Relaxed structures: Nb5Si3

In Nb5Si3, one Nb atom in 20 (4-fold site) was replaced by V or Hf. All runs used one cell of 32 atoms, in which the atoms and the lattice relaxed.

Nb5Si3 (Fmmm), relaxed in r2SCAN+SOC:
{"group": "Fmmm", "cell": {"a": 9.313, "b": 9.314, "c": 11.883}, "sites": [["Nb", "8e", 0.25, 0.25, 0], ["Nb", "16m", 0, 0.1665, 0.3513], ["Nb", "16n", 0.1664, 0, 0.1488], ["Si", "8f", 0.25, 0.25, 0.25], ["Si", "8g", 0.1286, 0, 0.5], ["Si", "8h", 0, 0.1286, 0]]}

Nb5Si3 (Fmmm), relaxed in HISS:
{"group": "Fmmm", "cell": {"a": 9.245, "b": 9.247, "c": 11.809}, "sites": [["Nb", "8e", 0.25, 0.25, 0], ["Nb", "16m", 0, 0.1665, 0.3513], ["Nb", "16n", 0.1664, 0, 0.1488], ["Si", "8f", 0.25, 0.25, 0.25], ["Si", "8g", 0.1287, 0, 0.5], ["Si", "8h", 0, 0.1286, 0]]}

V substituting for Nb (4-fold site) in Nb5Si3 (Fmmm), 1 in 20, relaxed in r2SCAN:
{"group": "C2/m", "cell": {"a": 9.261, "b": 11.892, "c": 9.263, "beta": 90.0}, "sites": [["Nb", "2b", 0, 0.5, 0], ["Nb", "2c", 0, 0, 0.5], ["Nb", "2d", 0, 0.5, 0.5], ["Nb", "8j", 0.0826, 0.149, 0.248], ["Nb", "8j", 0.0843, 0.3518, 0.7512], ["Nb", "8j", 0.2482, 0.1487, 0.9173], ["Nb", "8j", 0.2491, 0.1484, 0.584], ["Si", "4g", 0, 0.2513, 0], ["Si", "4h", 0, 0.2505, 0.5], ["Si", "4i", 0.1186, 0, 0.7556], ["Si", "4i", 0.1225, 0.5, 0.2496], ["Si", "4i", 0.2442, 0, 0.1187], ["Si", "4i", 0.2494, 0, 0.3775], ["V", "2a", 0, 0, 0]]}

V substituting for Nb (4-fold site) in Nb5Si3 (Fmmm), 1 in 20, relaxed in PBEsol:
{"group": "C2/m", "cell": {"a": 9.208, "b": 11.823, "c": 9.21, "beta": 90.0}, "sites": [["Nb", "2b", 0, 0.5, 0], ["Nb", "2c", 0, 0, 0.5], ["Nb", "2d", 0, 0.5, 0.5], ["Nb", "8j", 0.0831, 0.1496, 0.2483], ["Nb", "8j", 0.0846, 0.3513, 0.7512], ["Nb", "8j", 0.2484, 0.1493, 0.9168], ["Nb", "8j", 0.249, 0.1488, 0.5844], ["Si", "4g", 0, 0.251, 0], ["Si", "4h", 0, 0.2507, 0.5], ["Si", "4i", 0.1177, 0, 0.7559], ["Si", "4i", 0.1218, 0.5, 0.2497], ["Si", "4i", 0.2439, 0, 0.1178], ["Si", "4i", 0.2494, 0, 0.3781], ["V", "2a", 0, 0, 0]]}

V substituting for Nb (4-fold site) in Nb5Si3 (Fmmm), 1 in 20, relaxed in r2SCAN+SOC:
{"group": "C2/m", "cell": {"a": 9.261, "b": 11.892, "c": 9.263, "beta": 90.0}, "sites": [["Nb", "2b", 0, 0.5, 0], ["Nb", "2c", 0, 0, 0.5], ["Nb", "2d", 0, 0.5, 0.5], ["Nb", "8j", 0.0826, 0.149, 0.248], ["Nb", "8j", 0.0843, 0.3518, 0.7512], ["Nb", "8j", 0.2482, 0.1487, 0.9173], ["Nb", "8j", 0.2491, 0.1483, 0.584], ["Si", "4g", 0, 0.2513, 0], ["Si", "4h", 0, 0.2505, 0.5], ["Si", "4i", 0.1186, 0, 0.7556], ["Si", "4i", 0.1225, 0.5, 0.2496], ["Si", "4i", 0.2442, 0, 0.1187], ["Si", "4i", 0.2494, 0, 0.3775], ["V", "2a", 0, 0, 0]]}

V substituting for Nb (4-fold site) in Nb5Si3 (Fmmm), 1 in 20, relaxed in HISS:
{"group": "C2/m", "cell": {"a": 9.194, "b": 11.814, "c": 9.197, "beta": 90.0}, "sites": [["Nb", "2b", 0, 0.5, 0], ["Nb", "2c", 0, 0, 0.5], ["Nb", "2d", 0, 0.5, 0.5], ["Nb", "8j", 0.0824, 0.1487, 0.2475], ["Nb", "8j", 0.0842, 0.3518, 0.7509], ["Nb", "8j", 0.2475, 0.1483, 0.9177], ["Nb", "8j", 0.2491, 0.1484, 0.584], ["Si", "4g", 0, 0.2521, 0], ["Si", "4h", 0, 0.2503, 0.5], ["Si", "4i", 0.1189, 0, 0.755], ["Si", "4i", 0.1224, 0.5, 0.2496], ["Si", "4i", 0.2448, 0, 0.119], ["Si", "4i", 0.2494, 0, 0.3777], ["V", "2a", 0, 0, 0]]}

V substituting for Nb (4-fold site) in Nb5Si3 (Fmmm), 1 in 20, relaxed in HSE06:
{"group": "C2/m", "cell": {"a": 9.221, "b": 11.845, "c": 9.224, "beta": 90.0}, "sites": [["Nb", "2b", 0, 0.5, 0], ["Nb", "2c", 0, 0, 0.5], ["Nb", "2d", 0, 0.5, 0.5], ["Nb", "8j", 0.0826, 0.149, 0.2477], ["Nb", "8j", 0.0843, 0.3516, 0.751], ["Nb", "8j", 0.2478, 0.1486, 0.9174], ["Nb", "8j", 0.2491, 0.1485, 0.5841], ["Si", "4g", 0, 0.2518, 0], ["Si", "4h", 0, 0.2504, 0.5], ["Si", "4i", 0.1184, 0, 0.7553], ["Si", "4i", 0.1221, 0.5, 0.2496], ["Si", "4i", 0.2445, 0, 0.1186], ["Si", "4i", 0.2494, 0, 0.3779], ["V", "2a", 0, 0, 0]]}

Hf substituting for Nb (4-fold site) in Nb5Si3 (Fmmm), 1 in 20, relaxed in r2SCAN:
{"group": "C2/m", "cell": {"a": 9.336, "b": 11.888, "c": 9.337, "beta": 90.0}, "sites": [["Hf", "2a", 0, 0, 0], ["Nb", "2b", 0, 0.5, 0], ["Nb", "2c", 0, 0, 0.5], ["Nb", "2d", 0, 0.5, 0.5], ["Nb", "8j", 0.0831, 0.3514, 0.2506], ["Nb", "8j", 0.0841, 0.1491, 0.7485], ["Nb", "8j", 0.2488, 0.3511, 0.916], ["Nb", "8j", 0.2497, 0.3512, 0.583], ["Si", "4g", 0, 0.2498, 0], ["Si", "4h", 0, 0.25, 0.5], ["Si", "4i", 0.1214, 0.5, 0.7497], ["Si", "4i", 0.1222, 0, 0.2517], ["Si", "4i", 0.2483, 0.5, 0.1222], ["Si", "4i", 0.2498, 0.5, 0.3787]]}

Hf substituting for Nb (4-fold site) in Nb5Si3 (Fmmm), 1 in 20, relaxed in PBEsol:
{"group": "C2/m", "cell": {"a": 9.284, "b": 11.813, "c": 9.284, "beta": 90.0}, "sites": [["Hf", "2a", 0, 0, 0], ["Nb", "2b", 0, 0.5, 0], ["Nb", "2c", 0, 0, 0.5], ["Nb", "2d", 0, 0.5, 0.5], ["Nb", "8j", 0.0835, 0.3509, 0.2507], ["Nb", "8j", 0.0845, 0.1495, 0.7486], ["Nb", "8j", 0.2489, 0.3507, 0.9156], ["Nb", "8j", 0.2497, 0.3507, 0.5834], ["Si", "4g", 0, 0.2501, 0], ["Si", "4h", 0, 0.25, 0.5], ["Si", "4i", 0.1207, 0.5, 0.7497], ["Si", "4i", 0.1215, 0, 0.2519], ["Si", "4i", 0.2481, 0.5, 0.1217], ["Si", "4i", 0.2498, 0.5, 0.3794]]}

Hf substituting for Nb (4-fold site) in Nb5Si3 (Fmmm), 1 in 20, relaxed in r2SCAN+SOC:
{"group": "C2/m", "cell": {"a": 9.336, "b": 11.889, "c": 9.337, "beta": 90.0}, "sites": [["Hf", "2a", 0, 0, 0], ["Nb", "2b", 0, 0.5, 0], ["Nb", "2c", 0, 0, 0.5], ["Nb", "2d", 0, 0.5, 0.5], ["Nb", "8j", 0.0831, 0.3514, 0.2506], ["Nb", "8j", 0.0841, 0.1491, 0.7485], ["Nb", "8j", 0.2488, 0.3511, 0.916], ["Nb", "8j", 0.2497, 0.3512, 0.583], ["Si", "4g", 0, 0.2498, 0], ["Si", "4h", 0, 0.25, 0.5], ["Si", "4i", 0.1215, 0.5, 0.7497], ["Si", "4i", 0.1222, 0, 0.2516], ["Si", "4i", 0.2484, 0.5, 0.1222], ["Si", "4i", 0.2498, 0.5, 0.3787]]}

Hf substituting for Nb (4-fold site) in Nb5Si3 (Fmmm), 1 in 20, relaxed in HISS:
{"group": "C2/m", "cell": {"a": 9.27, "b": 11.819, "c": 9.273, "beta": 90.0}, "sites": [["Hf", "2a", 0, 0, 0], ["Nb", "2b", 0, 0.5, 0], ["Nb", "2c", 0, 0, 0.5], ["Nb", "2d", 0, 0.5, 0.5], ["Nb", "8j", 0.083, 0.3513, 0.2506], ["Nb", "8j", 0.0841, 0.1492, 0.7482], ["Nb", "8j", 0.2485, 0.3509, 0.9158], ["Nb", "8j", 0.2497, 0.3512, 0.5829], ["Si", "4g", 0, 0.2498, 0], ["Si", "4h", 0, 0.2501, 0.5], ["Si", "4i", 0.1215, 0.5, 0.7497], ["Si", "4i", 0.1222, 0, 0.2517], ["Si", "4i", 0.2482, 0.5, 0.1221], ["Si", "4i", 0.2497, 0.5, 0.3787]]}

Hf substituting for Nb (4-fold site) in Nb5Si3 (Fmmm), 1 in 20, relaxed in HSE06:
{"group": "C2/m", "cell": {"a": 9.298, "b": 11.846, "c": 9.3, "beta": 90.0}, "sites": [["Hf", "2a", 0, 0, 0], ["Nb", "2b", 0, 0.5, 0], ["Nb", "2c", 0, 0, 0.5], ["Nb", "2d", 0, 0.5, 0.5], ["Nb", "8j", 0.0831, 0.3512, 0.2507], ["Nb", "8j", 0.0842, 0.1493, 0.7483], ["Nb", "8j", 0.2486, 0.3509, 0.9158], ["Nb", "8j", 0.2497, 0.351, 0.583], ["Si", "4g", 0, 0.2499, 0], ["Si", "4h", 0, 0.25, 0.5], ["Si", "4i", 0.1211, 0.5, 0.7497], ["Si", "4i", 0.122, 0, 0.2519], ["Si", "4i", 0.2481, 0.5, 0.122], ["Si", "4i", 0.2497, 0.5, 0.379]]}
